Relaxed structures: Mn2SSe

Biaxial strain was applied to Mn2SSe in the (10-10) plane. Positive strain is tensile. The atoms and the rest of the lattice relaxed, so that the only stress is the imposed one.

Mn2SSe (P3m1), spin-polarized, not the ground state, relaxed in PBE (SIESTA):
{"group": "P3m1", "cell": {"a": 4.129, "c": 6.659}, "sites": [["Mn", "1a", 0, 0, 0.9865], ["Mn", "1b", "1/3", "2/3", 0.5171], ["S", "1a", 0, 0, 0.6196], ["Se", "1b", "1/3", "2/3", 0.1268]]}

Mn2SSe (P3m1), -0.8% biaxial strain in the (10-10) plane, spin-polarized, not the ground state, relaxed in PBEsol (GPAW):
{"group": "Cm", "cell": {"a": 7.036, "b": 3.991, "c": 6.485, "beta": 90.04}, "sites": [["Mn", "2a", 0.1672, 0.5, 0.0128], ["Mn", "2a", 0.4996, 0.5, 0.4826], ["S", "2a", 0.1688, 0.5, 0.3809], ["Se", "2a", 0.4977, 0.5, 0.8737]]}

Mn2SSe (P3m1), -0.8% biaxial strain in the (10-10) plane, spin-polarized, not the ground state, relaxed in PBE (SIESTA):
{"group": "Cm", "cell": {"a": 7.22, "b": 4.095, "c": 6.606, "beta": 90.05}, "sites": [["Mn", "2a", 0, 0, 0.4815], ["Mn", "2a", 0.1669, 0.5, 0.0127], ["S", "2a", 0.169, 0.5, 0.3817], ["Se", "2a", 0.4974, 0.5, 0.8741]]}

Mn2SSe (P3m1), +0.8% biaxial strain in the (10-10) plane, spin-polarized, not the ground state, relaxed in PBEsol (GPAW):
{"group": "Cm", "cell": {"a": 6.903, "b": 4.056, "c": 6.589, "beta": 90.02}, "sites": [["Mn", "2a", 0.334, 0, 0.0144], ["Mn", "2a", 0.4995, 0.5, 0.4852], ["S", "2a", 0.3354, 0, 0.3785], ["Se", "2a", 0.4978, 0.5, 0.8719]]}

Mn2SSe (P3m1), +0.8% biaxial strain in the (10-10) plane, spin-polarized, not the ground state, relaxed in PBE (SIESTA):
{"group": "Cm", "cell": {"a": 7.081, "b": 4.162, "c": 6.712, "beta": 90.04}, "sites": [["Mn", "2a", 0.3338, 0, 0.0142], ["Mn", "2a", 0.4998, 0.5, 0.4842], ["S", "2a", 0.3355, 0, 0.3792], ["Se", "2a", 0.4975, 0.5, 0.8723]]}

Mn2SSe (P3m1), +1.6% biaxial strain in the (10-10) plane, spin-polarized, not the ground state, relaxed in PBEsol (GPAW):
{"group": "Cm", "cell": {"a": 6.837, "b": 4.088, "c": 6.642, "beta": 90.08}, "sites": [["Mn", "2a", 0.3345, 0, 0.0151], ["Mn", "2a", 0.4991, 0.5, 0.4864], ["S", "2a", 0.3376, 0, 0.3774], ["Se", "2a", 0.4954, 0.5, 0.8711]]}

Mn2SSe (P3m1), +1.6% biaxial strain in the (10-10) plane, spin-polarized, not the ground state, relaxed in PBE (SIESTA):
{"group": "Cm", "cell": {"a": 7.011, "b": 4.195, "c": 6.766, "beta": 90.1}, "sites": [["Mn", "2a", 0.3342, 0, 0.0149], ["Mn", "2a", 0.4998, 0.5, 0.4855], ["S", "2a", 0.3379, 0, 0.3781], ["Se", "2a", 0.4948, 0.5, 0.8716]]}

Mn2SSe (P3m1), +1.6% biaxial strain in the (10-10) plane, other dimensions held, spin-polarized, not the ground state, relaxed in PBEsol (GPAW):
{"group": "Cm", "cell": {"a": 6.969, "b": 4.088, "c": 6.642, "beta": 90.0}, "sites": [["Mn", "2a", 0.0004, 0, 0.4856], ["Mn", "2a", 0.1662, 0.5, 0.0139], ["S", "2a", 0.1648, 0.5, 0.3782], ["Se", "2a", 0.002, 0, 0.8723]]}

Mn2SSe (P3m1), +1.6% biaxial strain in the (10-10) plane, other dimensions held, spin-polarized, not the ground state, relaxed in PBE (SIESTA):
{"group": "Cm", "cell": {"a": 7.151, "b": 4.195, "c": 6.766, "beta": 90.0}, "sites": [["Mn", "2a", 0.3337, 0, 0.9863], ["Mn", "2a", 0.4998, 0.5, 0.5154], ["S", "2a", 0.3352, 0, 0.6212], ["Se", "2a", 0.4979, 0.5, 0.127]]}
